Relaxed structures: Ag2InGaTe4

In Ag2InGaTe4, every Te atom was replaced by S or Se. Each began in the structure of Ag2InGaTe4, and the atoms and the lattice relaxed within its symmetry.

Ag2InGaTe4 (I-42m), relaxed in r2SCAN (our DFT code):
{"group": "I-42m", "cell": {"a": 6.289, "c": 13.076}, "sites": [["Ag", "4d", 0, 0.5, 0.25], ["Ga", "2b", 0, 0, 0.5], ["In", "2a", 0, 0, 0], ["Te", "8i", 0.2372, 0.2372, 0.6233]]}

Ag2InGaTe4 (I-42m), relaxed in r2SCAN+D3(BJ)-ATM (our DFT code):
{"group": "I-42m", "cell": {"a": 6.259, "c": 13.014}, "sites": [["Ag", "4d", 0, 0.5, 0.25], ["Ga", "2b", 0, 0, 0.5], ["In", "2a", 0, 0, 0], ["Te", "8i", 0.2372, 0.2372, 0.6235]]}

Ag2InGaTe4 (I-42m), relaxed in LDA (SIESTA):
{"group": "I-42m", "cell": {"a": 6.232, "c": 12.602}, "sites": [["Ag", "4d", 0, 0.5, 0.25], ["Ga", "2b", 0, 0, 0.5], ["In", "2a", 0, 0, 0], ["Te", "8i", 0.2378, 0.2378, 0.6271]]}

Ag2InGaS4 (I-42m), relaxed in LDA (SIESTA):
{"group": "I-42m", "cell": {"a": 5.458, "c": 11.693}, "sites": [["Ag", "4d", 0, 0.5, 0.25], ["Ga", "2b", 0, 0, 0.5], ["In", "2a", 0, 0, 0], ["S", "8i", 0.235, 0.235, 0.6195]]}

Ag2InGaSe4 (I-42m), relaxed in PBEsol (our DFT code):
{"group": "I-42m", "cell": {"a": 5.794, "c": 12.274}, "sites": [["Ag", "4d", 0, 0.5, 0.25], ["Ga", "2b", 0, 0, 0.5], ["In", "2a", 0, 0, 0], ["Se", "8i", 0.2359, 0.2359, 0.6208]]}

Ag2InGaSe4 (I-42m), relaxed in r2SCAN+D3(BJ)-ATM (our DFT code):
{"group": "I-42m", "cell": {"a": 5.763, "c": 12.55}, "sites": [["Ag", "4d", 0, 0.5, 0.25], ["Ga", "2b", 0, 0, 0.5], ["In", "2a", 0, 0, 0], ["Se", "8i", 0.2356, 0.2356, 0.6178]]}

Ag2InGaSe4 (I-42m), relaxed in LDA (SIESTA):
{"group": "I-42m", "cell": {"a": 5.754, "c": 12.205}, "sites": [["Ag", "4d", 0, 0.5, 0.25], ["Ga", "2b", 0, 0, 0.5], ["In", "2a", 0, 0, 0], ["Se", "8i", 0.2362, 0.2362, 0.6216]]}
